Relaxed structures: In2AlSb3

The amount of Ge in In2AlSb3 was varied, by putting it in place of one In atom in cells of 30 and 12 atoms. In each cell the atoms and the lattice relaxed.

Ge substituting for In in In2AlSb3 (I-4m2), 10% Ge, relaxed in r2SCAN (VASP):
30
Lattice="-4.5333 -9.0689 0 9.0638 -4.533 0 6.7986 2.2679 9.6596" pbc="T T T"
Sb 4.531 -11.335 1.465
Sb -0.017 -6.792 1.45
Sb 4.521 -6.81 1.49
Sb 0.01 -2.258 1.49
Sb 4.548 -2.276 1.45
In 6.802 -11.345 3.166
In 2.233 -6.8 3.162
In 6.797 -6.8 3.164
In 2.299 -2.268 3.162
In 6.793 -2.256 3.166
Sb 6.762 -9.072 4.83
Sb 2.266 -4.534 4.832
Sb 6.833 -4.529 4.83
Sb 2.18 -9.064 4.873
Sb 11.415 -4.537 4.873
In 4.493 -9.055 6.512
In 9.045 -9.095 6.487
In 4.55 -4.506 6.487
In 9.102 -4.546 6.512
Ge 4.532 0.001 6.514
Sb 4.528 -6.776 8.184
Sb 9.067 -6.825 8.184
Sb 9.064 -2.266 8.185
Sb 13.593 -2.328 8.154
Sb 4.535 -2.204 8.154
Al 6.797 -6.8 9.651
Al 11.333 -6.79 9.654
Al 11.327 -2.291 9.655
Al 6.801 -2.24 9.655
Al 6.795 2.258 9.654

Ge substituting for In in In2AlSb3 (I-4m2), 10% Ge, relaxed in PBEsol (VASP):
30
Lattice="-4.5148 -9.0323 0 9.0265 -4.5147 0 6.7706 2.2588 9.6091" pbc="T T T"
Sb -0.021 -6.763 1.442
Sb 4.533 -2.269 1.442
Sb 4.512 -11.289 1.462
Sb 4.5 -6.785 1.491
Sb 0.012 -2.246 1.491
In 2.217 -6.769 3.146
In 6.769 -6.773 3.15
In 2.296 -2.262 3.146
In 6.774 -11.301 3.152
In 6.765 -2.245 3.152
Sb 2.169 -9.024 4.848
Sb 6.727 -9.036 4.805
Sb 2.256 -4.516 4.809
Sb 6.811 -4.51 4.805
Sb 11.37 -4.522 4.848
In 9.003 -9.062 6.448
In 4.535 -4.484 6.448
In 4.471 -9.015 6.481
In 9.068 -4.531 6.481
Ge 4.514 0.001 6.476
Sb 9.03 -6.804 8.137
Sb 4.509 -6.741 8.137
Sb 9.027 -2.257 8.137
Sb 13.536 -2.325 8.104
Sb 4.517 -2.189 8.104
Al 6.769 -6.773 9.599
Al 11.287 -6.762 9.603
Al 11.279 -2.288 9.605
Al 6.774 -2.226 9.605
Al 6.766 2.248 9.603

Ge substituting for In in In2AlSb3 (I-4m2), 10% Ge, relaxed in LDA (CP2K):
30
Lattice="-4.4715 -8.9427 0 8.9408 -4.4702 0 6.7061 2.2362 9.5215" pbc="T T T"
Sb 4.47 -11.177 1.447
Sb -0.019 -6.696 1.426
Sb 4.489 -2.246 1.426
Sb 4.457 -6.718 1.473
Sb 0.012 -2.223 1.473
In 6.71 -11.189 3.122
In 2.197 -6.703 3.117
In 6.705 -6.706 3.119
In 2.273 -2.238 3.117
In 6.7 -2.223 3.122
Sb 2.148 -8.936 4.805
Sb 6.664 -8.946 4.76
Sb 2.235 -4.471 4.764
Sb 6.747 -4.466 4.76
Sb 11.263 -4.476 4.805
In 8.918 -8.973 6.389
In 4.429 -8.925 6.421
In 8.982 -4.487 6.421
In 4.492 -4.439 6.389
Ge 4.471 0 6.42
Sb 13.407 -2.301 8.035
Sb 4.475 -2.169 8.035
Sb 4.467 -6.674 8.067
Sb 8.944 -6.738 8.067
Sb 8.941 -2.235 8.066
Al 6.705 -6.706 9.512
Al 11.179 -6.696 9.516
Al 11.171 -2.265 9.517
Al 6.711 -2.204 9.517
Al 6.703 2.226 9.516

Ge substituting for In in In2AlSb3 (I-4m2), 25% Ge, relaxed in r2SCAN (VASP):
12
Lattice="-4.535 4.5009 0 -4.5407 -4.5066 0 2.2703 2.2533 9.6191" pbc="T T T"
Sb -4.56 -2.249 1.462
Sb -4.516 2.243 1.462
In -2.27 -2.253 3.139
In -2.268 2.25 3.179
Sb -2.224 -0.014 4.861
Sb -2.311 4.515 4.861
In -4.538 -0.003 6.465
Ge 0 0 6.47
Sb 0.003 2.203 8.121
Sb -4.538 2.298 8.121
Al -2.27 -2.253 9.599
Al -2.268 2.25 9.593

Ge substituting for In in In2AlSb3 (I-4m2), 25% Ge, relaxed in PBEsol (VASP):
12
Lattice="-4.5151 4.4882 0 -4.518 -4.4911 0 2.259 2.2456 9.5641" pbc="T T T"
Sb -4.544 -2.237 1.456
Sb -4.489 2.234 1.456
In -2.259 -2.246 3.115
In -2.258 2.244 3.172
Sb -2.206 -0.019 4.835
Sb -2.309 4.507 4.835
In -4.517 -0.001 6.43
Ge 0 0 6.432
Sb 0.004 2.19 8.067
Sb -4.519 2.298 8.067
Al -2.259 -2.246 9.547
Al -2.258 2.244 9.535

Ge substituting for In in In2AlSb3 (I-4m2), 25% Ge, relaxed in LDA (CP2K):
12
Lattice="-4.4712 4.4446 0 -4.4743 -4.4478 0 2.2372 2.2239 9.4773" pbc="T T T"
Sb -4.499 -2.215 1.439
Sb -4.447 2.212 1.439
In -2.237 -2.224 3.088
In -2.236 2.222 3.141
Sb -2.182 -0.018 4.791
Sb -2.289 4.462 4.791
In -4.473 -0.002 6.369
Ge 0 0 6.378
Sb 0.004 2.172 7.999
Sb -4.475 2.273 7.999
Al -2.236 2.222 9.448
Al -2.237 -2.224 9.461
